Relaxed structures: TiSe2

The amount of Lu in TiSe2 was varied, by putting it in place of one Ti atom in cells of 54, 27 and 12 atoms. In each cell the atoms and the lattice relaxed.

Lu substituting for Ti in TiSe2 (P-3m1), 5.56% Lu, relaxed in r2SCAN+D3(BJ):
{"group": "R-3m", "cell": {"a": 10.681, "c": 36.117}, "sites": [["Lu", "3a", 0, 0, 0], ["Se", "18h", 0.0955, 0.5478, 0.6233], ["Se", "18h", 0.1104, 0.2207, 0.2918], ["Se", "18h", 0.1104, 0.5552, 0.7913], ["Se", "18h", 0.1107, 0.2214, 0.7917], ["Se", "18h", 0.1111, 0.2222, 0.6246], ["Se", "18h", 0.1111, 0.5555, 0.1248], ["Ti", "3b", 0, 0, 0.5], ["Ti", "6c", 0, 0, 0.1661], ["Ti", "6c", 0, 0, 0.3338], ["Ti", "18f", 0, 0.3345, 0], ["Ti", "18g", 0, 0.3334, 0.5]]}

Lu substituting for Ti in TiSe2 (P-3m1), 5.56% Lu, relaxed in rVV10:
{"group": "R-3m", "cell": {"a": 10.821, "c": 36.323}, "sites": [["Lu", "3a", 0, 0, 0], ["Se", "18h", 0.0955, 0.5477, 0.6228], ["Se", "18h", 0.1103, 0.2207, 0.2912], ["Se", "18h", 0.1104, 0.5552, 0.7907], ["Se", "18h", 0.1107, 0.2214, 0.7912], ["Se", "18h", 0.1111, 0.5555, 0.1242], ["Se", "18h", 0.1111, 0.2222, 0.6241], ["Ti", "3b", 0, 0, 0.5], ["Ti", "6c", 0, 0, 0.166], ["Ti", "6c", 0, 0, 0.3338], ["Ti", "18f", 0, 0.3347, 0], ["Ti", "18g", 0, 0.3334, 0.5]]}

Lu substituting for Ti in TiSe2 (P-3m1), 11.1% Lu, relaxed in r2SCAN+D3(BJ):
{"group": "R-3m", "cell": {"a": 10.769, "c": 17.918}, "sites": [["Lu", "3a", 0, 0, 0], ["Se", "18h", 0.0951, 0.5476, 0.7534], ["Se", "18h", 0.11, 0.2199, 0.416], ["Se", "18h", 0.1106, 0.5553, 0.4178], ["Ti", "6c", 0, 0, 0.3313], ["Ti", "18f", 0, 0.3345, 0]]}

Lu substituting for Ti in TiSe2 (P-3m1), 11.1% Lu, relaxed in rVV10:
{"group": "R-3m", "cell": {"a": 10.913, "c": 18.059}, "sites": [["Lu", "3a", 0, 0, 0], ["Se", "18h", 0.095, 0.5475, 0.7542], ["Se", "18h", 0.1099, 0.2199, 0.4168], ["Se", "18h", 0.1105, 0.5552, 0.4188], ["Ti", "6c", 0, 0, 0.3311], ["Ti", "18f", 0, 0.3347, 0]]}

Lu substituting for Ti in TiSe2 (P-3m1), 25% Lu, relaxed in r2SCAN+D3(BJ):
{"group": "C2/m", "cell": {"a": 11.921, "b": 7.293, "c": 8.675, "beta": 133.27}, "sites": [["Lu", "2a", 0, 0, 0], ["Se", "4i", 0.1957, 0.5, 0.647], ["Se", "4i", 0.2089, 0, 0.667], ["Se", "8j", 0.0399, 0.2649, 0.8227], ["Ti", "2b", 0, 0.5, 0], ["Ti", "4f", 0.25, 0.25, 0.5]]}

Lu substituting for Ti in TiSe2 (P-3m1), 25% Lu, relaxed in rVV10:
{"group": "C2/m", "cell": {"a": 12.013, "b": 7.392, "c": 8.77, "beta": 133.11}, "sites": [["Lu", "2a", 0, 0, 0], ["Se", "4i", 0.1944, 0.5, 0.6469], ["Se", "4i", 0.2076, 0, 0.667], ["Se", "8j", 0.0413, 0.2649, 0.8227], ["Ti", "2b", 0, 0.5, 0], ["Ti", "4f", 0.25, 0.25, 0.5]]}
